Relaxed structures: Fe2CoPt3

Films of Fe2CoPt3 with (010) faces were cut to different thicknesses. Each has the bulk's composition, and bare surfaces. Indices refer to the conventional cell of the ordered crystal (Cmmm). On the tetragonal axes of the simpler crystal in which Fe and Co aren't told apart, (010) is of the type {110}. The in-plane lattice was held at the bulk's, and all atoms relaxed.

The (010) surface of Fe2CoPt3 (Cmmm), 5.7 Å film, spin-polarized, relaxed in r2SCAN:
12
Lattice="7.4664 0 0 0 3.8185 0 0 0 16.8219" pbc="T T F"
Co 3.733 0 6.534
Pt 1.884 1.909 6.516
Pt 5.583 1.909 6.516
Fe 0 0 6.559
Pt 1.877 0 8.411
Pt 5.589 0 8.411
Fe 0 1.909 8.411
Fe 3.733 1.909 8.411
Fe 0 0 10.262
Co 3.733 0 10.288
Pt 1.884 1.909 10.306
Pt 5.583 1.909 10.306

The (010) surface of Fe2CoPt3 (Cmmm), 5.7 Å film, spin-polarized, relaxed in PBEsol:
12
Lattice="7.4163 0 0 0 3.7869 0 0 0 16.8219" pbc="T T F"
Pt 1.879 1.893 6.545
Pt 5.537 1.893 6.545
Fe 0 0 6.582
Co 3.708 0 6.582
Pt 1.87 0 8.411
Pt 5.546 0 8.411
Fe 0 1.893 8.411
Fe 3.708 1.893 8.411
Fe 0 0 10.24
Co 3.708 0 10.24
Pt 1.879 1.893 10.277
Pt 5.537 1.893 10.277

The (010) surface of Fe2CoPt3 (Cmmm), 11.4 Å film, spin-polarized, relaxed in r2SCAN:
24
Lattice="7.4664 0 0 0 3.8185 0 0 0 22.499" pbc="T T F"
Fe 0 0 6.527
Co 3.733 0 6.458
Pt 1.9 1.909 6.466
Pt 5.567 1.909 6.466
Fe 0 1.909 8.309
Pt 1.905 0 8.356
Pt 5.561 0 8.356
Fe 3.733 1.909 8.386
Fe 0 0 10.246
Co 3.733 0 10.317
Pt 1.861 1.909 10.292
Pt 5.606 1.909 10.292
Pt 1.861 0 12.207
Pt 5.606 0 12.207
Co 3.733 1.909 12.182
Fe 0 1.909 12.253
Fe 3.733 0 14.113
Pt 1.905 1.909 14.143
Pt 5.561 1.909 14.143
Fe 0 0 14.19
Pt 1.9 0 16.033
Pt 5.567 0 16.033
Fe 0 1.909 15.972
Co 3.733 1.909 16.041

The (010) surface of Fe2CoPt3 (Cmmm), 11.4 Å film, spin-polarized, relaxed in PBEsol:
24
Lattice="7.4163 0 0 0 3.7869 0 0 0 22.499" pbc="T T F"
Pt 1.871 1.893 6.549
Pt 5.546 1.893 6.549
Fe 0 0 6.61
Co 3.708 0 6.622
Fe 3.708 1.893 8.346
Pt 1.863 0 8.422
Pt 5.553 0 8.422
Fe 0 1.893 8.371
Fe 0 0 10.301
Pt 1.87 1.893 10.311
Pt 5.546 1.893 10.311
Co 3.708 0 10.358
Co 3.708 1.893 12.141
Pt 1.87 0 12.188
Pt 5.546 0 12.188
Fe 0 1.893 12.198
Fe 0 0 14.128
Pt 1.863 1.893 14.077
Pt 5.553 1.893 14.077
Fe 3.708 0 14.153
Fe 0 1.893 15.889
Co 3.708 1.893 15.877
Pt 1.871 0 15.95
Pt 5.546 0 15.95

The (010) surface of Fe2CoPt3 (Cmmm), 17.0 Å film, spin-polarized, relaxed in r2SCAN:
36
Lattice="7.4664 0 0 0 3.8185 0 0 0 28.1761" pbc="T T F"
Co 3.733 0 6.412
Pt 1.899 1.909 6.411
Pt 5.567 1.909 6.411
Fe 0 0 6.463
Fe 0 1.909 8.249
Pt 1.897 0 8.302
Pt 5.569 0 8.302
Fe 3.733 1.909 8.332
Fe 0 0 10.21
Pt 1.864 1.909 10.234
Pt 5.603 1.909 10.234
Co 3.733 0 10.268
Co 3.733 1.909 12.139
Pt 1.873 0 12.155
Pt 5.593 0 12.155
Fe 0 1.909 12.184
Fe 0 0 14.088
Fe 3.733 0 14.088
Pt 1.887 1.909 14.088
Pt 5.58 1.909 14.088
Pt 1.873 0 16.021
Pt 5.593 0 16.021
Fe 0 1.909 15.992
Co 3.733 1.909 16.037
Co 3.733 0 17.908
Pt 1.864 1.909 17.942
Pt 5.603 1.909 17.942
Fe 0 0 17.966
Fe 3.733 1.909 19.844
Pt 1.897 0 19.874
Pt 5.569 0 19.874
Fe 0 1.909 19.927
Fe 0 0 21.713
Co 3.733 0 21.764
Pt 1.899 1.909 21.765
Pt 5.567 1.909 21.765

The (010) surface of Fe2CoPt3 (Cmmm), 17.0 Å film, spin-polarized, relaxed in PBEsol:
36
Lattice="7.4163 0 0 0 3.7869 0 0 0 28.1761" pbc="T T F"
Pt 1.876 1.893 6.545
Pt 5.541 1.893 6.545
Fe 0 0 6.606
Co 3.708 0 6.619
Pt 1.862 0 8.419
Pt 5.554 0 8.419
Fe 0 1.893 8.369
Fe 3.708 1.893 8.358
Fe 0 0 10.301
Co 3.708 0 10.347
Pt 1.868 1.893 10.308
Pt 5.549 1.893 10.308
Pt 1.869 0 12.191
Pt 5.548 0 12.191
Fe 0 1.893 12.208
Co 3.708 1.893 12.171
Fe 0 0 14.088
Fe 3.708 0 14.088
Pt 1.87 1.893 14.088
Pt 5.547 1.893 14.088
Pt 1.869 0 15.985
Pt 5.548 0 15.985
Fe 0 1.893 15.968
Co 3.708 1.893 16.006
Co 3.708 0 17.829
Fe 0 0 17.875
Pt 1.868 1.893 17.868
Pt 5.549 1.893 17.868
Pt 1.862 0 19.758
Pt 5.554 0 19.758
Fe 0 1.893 19.808
Fe 3.708 1.893 19.818
Fe 0 0 21.57
Co 3.708 0 21.557
Pt 1.876 1.893 21.631
Pt 5.541 1.893 21.631
